Relaxed structures: BaMgZnGa2

A uniaxial stress strained BaMgZnGa2 along [110]. Positive strain is tensile. The atoms and the rest of the lattice relaxed, so that the only stress is the imposed one.

BaMgZnGa2 (I-4m2), relaxed in PBEsol+D3(BJ) (VASP):
{"group": "I-4m2", "cell": {"a": 4.458, "c": 11.04}, "sites": [["Ba", "2a", 0, 0, 0], ["Ga", "4e", 0, 0, 0.385], ["Mg", "2d", 0, 0.5, 0.75], ["Zn", "2c", 0, 0.5, 0.25]]}

BaMgZnGa2 (I-4m2), relaxed in r2SCAN+D3(BJ) (our DFT code):
{"group": "I-4m2", "cell": {"a": 4.546, "c": 11.231}, "sites": [["Ba", "2a", 0, 0, 0], ["Ga", "4e", 0, 0, 0.3842], ["Mg", "2d", 0, 0.5, 0.75], ["Zn", "2c", 0, 0.5, 0.25]]}

BaMgZnGa2 (I-4m2), relaxed in HSE06 (our DFT code):
{"group": "I-4m2", "cell": {"a": 4.621, "c": 11.329}, "sites": [["Ba", "2a", 0, 0, 0], ["Ga", "4e", 0, 0, 0.3853], ["Mg", "2d", 0, 0.5, 0.75], ["Zn", "2c", 0, 0.5, 0.25]]}

BaMgZnGa2 (I-4m2), -1% uniaxial strain along [110], relaxed in r2SCAN (our DFT code):
{"group": "F222", "cell": {"a": 6.41, "b": 6.485, "c": 11.353}, "sites": [["Ba", "4a", 0, 0, 0], ["Ga", "8g", 0, 0, 0.3841], ["Mg", "4d", 0.25, 0.25, 0.75], ["Zn", "4c", 0.25, 0.25, 0.25]]}

BaMgZnGa2 (I-4m2), -1% uniaxial strain along [110], relaxed in PBEsol (our DFT code):
{"group": "F222", "cell": {"a": 6.343, "b": 6.42, "c": 11.245}, "sites": [["Ba", "4a", 0, 0, 0], ["Ga", "8g", 0, 0, 0.3848], ["Mg", "4d", 0.25, 0.25, 0.75], ["Zn", "4c", 0.25, 0.25, 0.25]]}

BaMgZnGa2 (I-4m2), -1% uniaxial strain along [110], relaxed in PBEsol+D3(BJ) (VASP):
{"group": "F222", "cell": {"a": 6.241, "b": 6.313, "c": 11.081}, "sites": [["Ba", "4a", 0, 0, 0], ["Ga", "8g", 0, 0, 0.3851], ["Mg", "4d", 0.25, 0.25, 0.75], ["Zn", "4c", 0.25, 0.25, 0.25]]}

BaMgZnGa2 (I-4m2), -1% uniaxial strain along [110], relaxed in r2SCAN+D3(BJ) (our DFT code):
{"group": "F222", "cell": {"a": 6.365, "b": 6.439, "c": 11.27}, "sites": [["Ba", "4a", 0, 0, 0], ["Ga", "8g", 0, 0, 0.3843], ["Mg", "4d", 0.25, 0.25, 0.75], ["Zn", "4c", 0.25, 0.25, 0.25]]}

BaMgZnGa2 (I-4m2), -1% uniaxial strain along [110], relaxed in HSE06 (our DFT code):
{"group": "F222", "cell": {"a": 6.469, "b": 6.544, "c": 11.377}, "sites": [["Ba", "4a", 0, 0, 0], ["Ga", "8g", 0, 0, 0.3855], ["Mg", "4d", 0.25, 0.25, 0.75], ["Zn", "4c", 0.25, 0.25, 0.25]]}

BaMgZnGa2 (I-4m2), +1% uniaxial strain along [110], relaxed in r2SCAN (our DFT code):
{"group": "F222", "cell": {"a": 6.464, "b": 6.54, "c": 11.277}, "sites": [["Ba", "4a", 0, 0, 0], ["Ga", "8g", 0, 0, 0.3839], ["Mg", "4c", 0.25, 0.25, 0.25], ["Zn", "4d", 0.25, 0.25, 0.75]]}

BaMgZnGa2 (I-4m2), +1% uniaxial strain along [110], relaxed in PBEsol (our DFT code):
{"group": "F222", "cell": {"a": 6.396, "b": 6.471, "c": 11.167}, "sites": [["Ba", "4a", 0, 0, 0], ["Ga", "8g", 0, 0, 0.3846], ["Mg", "4c", 0.25, 0.25, 0.25], ["Zn", "4d", 0.25, 0.25, 0.75]]}

BaMgZnGa2 (I-4m2), +1% uniaxial strain along [110], relaxed in PBEsol+D3(BJ) (VASP):
{"group": "F222", "cell": {"a": 6.294, "b": 6.367, "c": 10.999}, "sites": [["Ba", "4a", 0, 0, 0], ["Ga", "8g", 0, 0, 0.3848], ["Mg", "4c", 0.25, 0.25, 0.25], ["Zn", "4d", 0.25, 0.25, 0.75]]}

BaMgZnGa2 (I-4m2), +1% uniaxial strain along [110], relaxed in r2SCAN+D3(BJ) (our DFT code):
{"group": "F222", "cell": {"a": 6.42, "b": 6.494, "c": 11.193}, "sites": [["Ba", "4a", 0, 0, 0], ["Ga", "8g", 0, 0, 0.3841], ["Mg", "4c", 0.25, 0.25, 0.25], ["Zn", "4d", 0.25, 0.25, 0.75]]}

BaMgZnGa2 (I-4m2), +1% uniaxial strain along [110], relaxed in HSE06 (our DFT code):
{"group": "F222", "cell": {"a": 6.522, "b": 6.6, "c": 11.288}, "sites": [["Ba", "4a", 0, 0, 0], ["Ga", "8g", 0, 0, 0.385], ["Mg", "4c", 0.25, 0.25, 0.25], ["Zn", "4d", 0.25, 0.25, 0.75]]}

BaMgZnGa2 (I-4m2), +2% uniaxial strain along [110], relaxed in r2SCAN (our DFT code):
{"group": "F222", "cell": {"a": 6.454, "b": 6.605, "c": 11.239}, "sites": [["Ba", "4a", 0, 0, 0], ["Ga", "8g", 0, 0, 0.3838], ["Mg", "4c", 0.25, 0.25, 0.25], ["Zn", "4d", 0.25, 0.25, 0.75]]}

BaMgZnGa2 (I-4m2), +2% uniaxial strain along [110], relaxed in PBEsol (our DFT code):
{"group": "F222", "cell": {"a": 6.387, "b": 6.535, "c": 11.125}, "sites": [["Ba", "4a", 0, 0, 0], ["Ga", "8g", 0, 0, 0.3844], ["Mg", "4c", 0.25, 0.25, 0.25], ["Zn", "4d", 0.25, 0.25, 0.75]]}

BaMgZnGa2 (I-4m2), +2% uniaxial strain along [110], relaxed in PBEsol+D3(BJ) (VASP):
{"group": "F222", "cell": {"a": 6.285, "b": 6.43, "c": 10.956}, "sites": [["Ba", "4a", 0, 0, 0], ["Ga", "8g", 0, 0, 0.3845], ["Mg", "4c", 0.25, 0.25, 0.25], ["Zn", "4d", 0.25, 0.25, 0.75]]}

BaMgZnGa2 (I-4m2), +2% uniaxial strain along [110], relaxed in r2SCAN+D3(BJ) (our DFT code):
{"group": "F222", "cell": {"a": 6.411, "b": 6.558, "c": 11.154}, "sites": [["Ba", "4a", 0, 0, 0], ["Ga", "8g", 0, 0, 0.384], ["Mg", "4c", 0.25, 0.25, 0.25], ["Zn", "4d", 0.25, 0.25, 0.75]]}

BaMgZnGa2 (I-4m2), +2% uniaxial strain along [110], relaxed in HSE06 (our DFT code):
{"group": "F222", "cell": {"a": 6.511, "b": 6.665, "c": 11.247}, "sites": [["Ba", "4a", 0, 0, 0], ["Ga", "8g", 0, 0, 0.3846], ["Mg", "4c", 0.25, 0.25, 0.25], ["Zn", "4d", 0.25, 0.25, 0.75]]}

BaMgZnGa2 (I-4m2), +2% uniaxial strain along [110], other dimensions held, relaxed in r2SCAN (our DFT code):
{"group": "F222", "cell": {"a": 6.475, "b": 6.605, "c": 11.314}, "sites": [["Ba", "4a", 0, 0, 0], ["Ga", "8g", 0, 0, 0.3838], ["Mg", "4c", 0.25, 0.25, 0.25], ["Zn", "4d", 0.25, 0.25, 0.75]]}

BaMgZnGa2 (I-4m2), +2% uniaxial strain along [110], other dimensions held, relaxed in PBEsol (our DFT code):
{"group": "F222", "cell": {"a": 6.407, "b": 6.535, "c": 11.208}, "sites": [["Ba", "4a", 0, 0, 0], ["Ga", "8g", 0, 0, 0.3845], ["Mg", "4c", 0.25, 0.25, 0.25], ["Zn", "4d", 0.25, 0.25, 0.75]]}

BaMgZnGa2 (I-4m2), +2% uniaxial strain along [110], other dimensions held, relaxed in PBEsol+D3(BJ) (VASP):
{"group": "F222", "cell": {"a": 6.304, "b": 6.43, "c": 11.04}, "sites": [["Ba", "4a", 0, 0, 0], ["Ga", "8g", 0, 0, 0.3847], ["Mg", "4c", 0.25, 0.25, 0.25], ["Zn", "4d", 0.25, 0.25, 0.75]]}

BaMgZnGa2 (I-4m2), +2% uniaxial strain along [110], other dimensions held, relaxed in r2SCAN+D3(BJ) (our DFT code):
{"group": "F222", "cell": {"a": 6.429, "b": 6.558, "c": 11.232}, "sites": [["Ba", "4a", 0, 0, 0], ["Ga", "8g", 0, 0, 0.384], ["Mg", "4c", 0.25, 0.25, 0.25], ["Zn", "4d", 0.25, 0.25, 0.75]]}

BaMgZnGa2 (I-4m2), +2% uniaxial strain along [110], other dimensions held, relaxed in HSE06 (our DFT code):
{"group": "F222", "cell": {"a": 6.534, "b": 6.665, "c": 11.332}, "sites": [["Ba", "4a", 0, 0, 0], ["Ga", "8g", 0, 0, 0.3849], ["Mg", "4c", 0.25, 0.25, 0.25], ["Zn", "4d", 0.25, 0.25, 0.75]]}
